Relaxed structures: Co3NiCu3Zn

Hydrostatic pressure was applied to Co3NiCu3Zn. The atoms and the lattice relaxed at each pressure.

Co3NiCu3Zn (P-6m2), at 2 GPa, spin-polarized, relaxed in PBEsol (GPAW):
{"group": "P-6m2", "cell": {"a": 4.958, "c": 4.126}, "sites": [["Co", "3j", 0.3295, 0.1648, 0], ["Cu", "3k", 0.5021, 0.0043, 0.5], ["Ni", "1b", 0, 0, 0.5], ["Zn", "1c", "1/3", "2/3", 0]]}

Co3NiCu3Zn (P-6m2), at 4 GPa, spin-polarized, relaxed in PBEsol (GPAW):
{"group": "P-6m2", "cell": {"a": 4.943, "c": 4.112}, "sites": [["Co", "3j", 0.3296, 0.1648, 0], ["Cu", "3k", 0.5021, 0.0042, 0.5], ["Ni", "1b", 0, 0, 0.5], ["Zn", "1c", "1/3", "2/3", 0]]}

Co3NiCu3Zn (P-6m2), at 6 GPa, spin-polarized, relaxed in PBEsol (GPAW):
{"group": "P-6m2", "cell": {"a": 4.928, "c": 4.098}, "sites": [["Co", "3j", 0.3297, 0.1649, 0], ["Cu", "3k", 0.502, 0.0041, 0.5], ["Ni", "1b", 0, 0, 0.5], ["Zn", "1c", "1/3", "2/3", 0]]}

Co3NiCu3Zn (P-6m2), at 8 GPa, spin-polarized, relaxed in PBEsol (GPAW):
{"group": "P-6m2", "cell": {"a": 4.914, "c": 4.085}, "sites": [["Co", "3j", 0.3298, 0.1649, 0], ["Cu", "3k", 0.502, 0.004, 0.5], ["Ni", "1b", 0, 0, 0.5], ["Zn", "1c", "1/3", "2/3", 0]]}
